TaWTiN3 (P-62c)

This crystal was built from TaWMoN3 (P-6; itself made from TaN by substitution) by replacing Mo by Ti, then rearranging the Ti and W atoms into a pattern of space group P-62c.

PBEsol: plane-wave DFT (Quantum ESPRESSO), gave the structure
MACE-MPA-0: machine-learned potential, relaxed for itself

Computing times, on virtual CPUs of a shared server
Method | k-points | One run
PBEsol (Quantum ESPRESSO) | 7×7×6 | 2.3 min on 8 CPUs
r2SCAN (VASP) | 7×7×6 | not given
MACE-MPA-0 | n/a | under 1 s on 1 CPU
One run is the wall time to compute the 12-atom cell from scratch, at fixed geometry with those k-points, plus any analysis of its bands, orbitals and charges, which differs between methods.

The density of states is a broadened average over interpolated bands, and can be 20% or more from the value at the Fermi level itself.

Formation energy (eV/atom): PBEsol gives −1.253, MACE-MPA-0 gives −0.902
Volume per atom (Å³): PBEsol gives 10.52, MACE-MPA-0 gives 10.46
Bulk modulus (GPa): MACE-MPA-0 gives 313
Density of states within 0.4 eV of E_F (states/eV per atom): PBEsol gives 0.14

It has no band gap in PBEsol, and the states at the Fermi level are mainly W d, Ta d and Ti d.

At 0 K, MACE-MPA-0 finds a vibration that is very soft or unstable.

Hexagonal, P-62c (No. 190), with a = 5.090 Å, c = 5.626 Å
N 6g (0, 0.3959, 0)
Ti 2d (2/3, 1/3, 1/4)
W 2c (1/3, 2/3, 1/4)
Ta 2a (0, 0, 0)